Relaxed structures: ZnSiN2

Biaxial strain was applied to ZnSiN2 in the (11-20) plane. Positive strain is tensile. Indices refer to the conventional cell of the ordered crystal (P3m1). The atoms and the rest of the lattice relaxed, so that the only stress is the imposed one.

ZnSiN2 (P3m1), +1% biaxial strain in the (11-20) plane, relaxed in PBE (VASP):
{"group": "Cm", "cell": {"a": 5.375, "b": 3.054, "c": 5.324, "beta": 90.0}, "sites": [["N", "2a", 0.0022, 0, 0.1618], ["N", "2a", 0.3326, 0, 0.5995], ["Si", "2a", 0.4994, 0.5, 0.4742], ["Zn", "2a", 0.3325, 0, 0.0046]]}

ZnSiN2 (P3m1), +2% biaxial strain in the (11-20) plane, relaxed in PBE (VASP):
{"group": "Cm", "cell": {"a": 5.428, "b": 3.039, "c": 5.377, "beta": 90.0}, "sites": [["N", "2a", 0.0042, 0, 0.1628], ["N", "2a", 0.3321, 0, 0.5981], ["Si", "2a", 0.4987, 0.5, 0.4731], ["Zn", "2a", 0.3316, 0, 0.006]]}

ZnSiN2 (P3m1), +3% biaxial strain in the (11-20) plane, relaxed in PBE (VASP):
{"group": "Cm", "cell": {"a": 5.482, "b": 3.025, "c": 5.429, "beta": 90.0}, "sites": [["N", "2a", 0.0058, 0, 0.1636], ["N", "2a", 0.332, 0, 0.5964], ["Si", "2a", 0.4981, 0.5, 0.4719], ["Zn", "2a", 0.3308, 0, 0.008]]}

ZnSiN2 (P3m1), +3% biaxial strain in the (11-20) plane, other dimensions held, relaxed in PBE (VASP):
{"group": "Cm", "cell": {"a": 5.482, "b": 3.073, "c": 5.429, "beta": 90.0}, "sites": [["N", "2a", 0.0038, 0, 0.1628], ["N", "2a", 0.3326, 0, 0.5955], ["Si", "2a", 0.4986, 0.5, 0.4718], ["Zn", "2a", 0.3316, 0, 0.0099]]}
